Relaxed structures: Pb3CdSn2S6

One point defect at a time was put into Pb3CdSn2S6: Cd-on-Sn antisite; Pb vacancy (site 2 of 2). The perfect cell has 36 atoms. Its lattice was held, and the atoms relaxed.

A neutral Cd-on-Sn antisite in Pb3CdSn2S6 (P-1), 36-atom cell, relaxed in PBEsol:
36
Lattice="-1.9019 4.0984 7.9689 -6.9976 2.048 -7.9367 -8.9005 -6.1477 0.0315" pbc="T T T"
Pb -10.258 -0.011 -6.568
S -7.407 0.021 -5.788
Sn -13.639 -2.05 -5.211
S -10.546 -2.131 -4.531
Cd -7.903 2.05 -3.963
Cd -7.973 -2.082 -3.929
S -14.303 -0.005 -3.359
S -5.232 2.05 -3.357
Sn -11.158 -0.006 -2.659
Cd -11.135 -4.111 -2.622
S -8.51 0.017 -2.102
S -8.502 4.073 -2.119
Pb -14.537 -2.055 -1.301
Pb -5.643 0.004 -1.327
S -11.687 -2.182 -0.847
S -2.806 0.096 -0.748
S -11.686 2.027 -0.692
Pb -8.902 -6.129 0.035
Pb -8.904 -2.065 0.012
Pb -8.901 2.046 0.035
S -6.1 -2.045 0.747
S -14.995 -0.003 0.781
S -6.097 2.051 0.757
Pb -3.258 2.048 1.336
Pb -12.162 0.001 1.416
S -9.304 -0.002 2.147
S -9.303 -4.106 2.167
Sn -6.659 -0.001 2.724
Sn -6.638 4.097 2.729
S -3.519 0.011 3.396
S -12.488 -1.936 3.55
Cd -9.893 -2.009 4.057
S -7.297 2.054 4.587
Sn -4.148 2.053 5.274
S -10.392 0.009 5.898
Pb -7.565 -0.002 6.637

A neutral Pb vacancy (site 2 of 2) in Pb3CdSn2S6 (P-1), 36-atom cell, relaxed in PBEsol:
35
Lattice="-1.9019 4.0984 7.9689 -6.9976 2.048 -7.9367 -8.9005 -6.1477 0.0315" pbc="T T T"
Pb -10.235 0.009 -6.544
S -7.423 0.134 -5.714
Sn -13.599 -2.077 -5.177
S -10.495 -2.051 -4.498
Cd -7.706 2.083 -3.87
S -5.149 1.872 -3.335
Sn -11.172 -4.082 -2.611
Sn -11.237 -0.039 -2.606
S -8.525 4.011 -2.297
S -8.524 0.083 -2.12
Pb -5.613 -0.052 -1.298
S -2.764 0.018 -0.668
S -11.693 -2.06 -0.643
S -11.687 2.045 -0.649
Pb -8.865 2.076 -0.078
Pb -8.966 -2.057 -0.033
Pb -17.736 0.001 0.038
S -6.128 1.673 0.842
S -14.978 0.178 0.898
S -6.133 -1.954 1.016
Pb -12.188 -0.015 1.34
Pb -3.279 2.07 1.333
S -9.286 -4.17 2.13
S -9.222 -0.005 2.091
Sn -6.668 -0.022 2.713
Sn -6.631 4.166 2.719
S -4.107 -0.002 3.354
S -12.417 -2.03 3.456
Cd -9.841 2.005 3.904
Cd -9.834 -2.055 3.997
S -7.276 1.918 4.399
S -7.261 -1.746 4.54
Sn -4.145 2.074 5.239
S -10.356 -0.015 5.89
Pb -7.563 0.039 6.635
